Relaxed structures: BaPd2PAs

Biaxial strain was applied to BaPd2PAs in the (001) plane. Positive strain is tensile. The atoms and the rest of the lattice relaxed, so that the only stress is the imposed one.

BaPd2PAs (P4/mmm), +1% biaxial strain in the (001) plane, relaxed in PBEsol (VASP) (doubtful):
{"group": "P4/mmm", "cell": {"a": 4.308, "c": 11.303}, "sites": [["As", "2h", 0.5, 0.5, 0.119], ["Ba", "2g", 0, 0, 0.2537], ["P", "2h", 0.5, 0.5, 0.3952], ["Pd", "2e", 0, 0.5, 0.5], ["Pd", "2f", 0, 0.5, 0]]}

BaPd2PAs (P4/mmm), +2% biaxial strain in the (001) plane, relaxed in PBEsol (VASP) (doubtful):
{"group": "P4/mmm", "cell": {"a": 4.35, "c": 11.19}, "sites": [["As", "2h", 0.5, 0.5, 0.1188], ["Ba", "2g", 0, 0, 0.2529], ["P", "2h", 0.5, 0.5, 0.3951], ["Pd", "2e", 0, 0.5, 0.5], ["Pd", "2f", 0, 0.5, 0]]}

BaPd2PAs (P4/mmm), +3% biaxial strain in the (001) plane, relaxed in PBEsol (VASP) (doubtful):
{"group": "P4/mmm", "cell": {"a": 4.393, "c": 11.103}, "sites": [["As", "2h", 0.5, 0.5, 0.1186], ["Ba", "2g", 0, 0, 0.2524], ["P", "2h", 0.5, 0.5, 0.3951], ["Pd", "2e", 0, 0.5, 0.5], ["Pd", "2f", 0, 0.5, 0]]}

BaPd2PAs (P4/mmm), +3% biaxial strain in the (001) plane, other dimensions held, relaxed in PBEsol (VASP) (doubtful):
{"group": "P4/mmm", "cell": {"a": 4.393, "c": 11.429}, "sites": [["As", "2h", 0.5, 0.5, 0.1152], ["Ba", "2g", 0, 0, 0.2525], ["P", "2h", 0.5, 0.5, 0.3986], ["Pd", "2e", 0, 0.5, 0.5], ["Pd", "2f", 0, 0.5, 0]]}
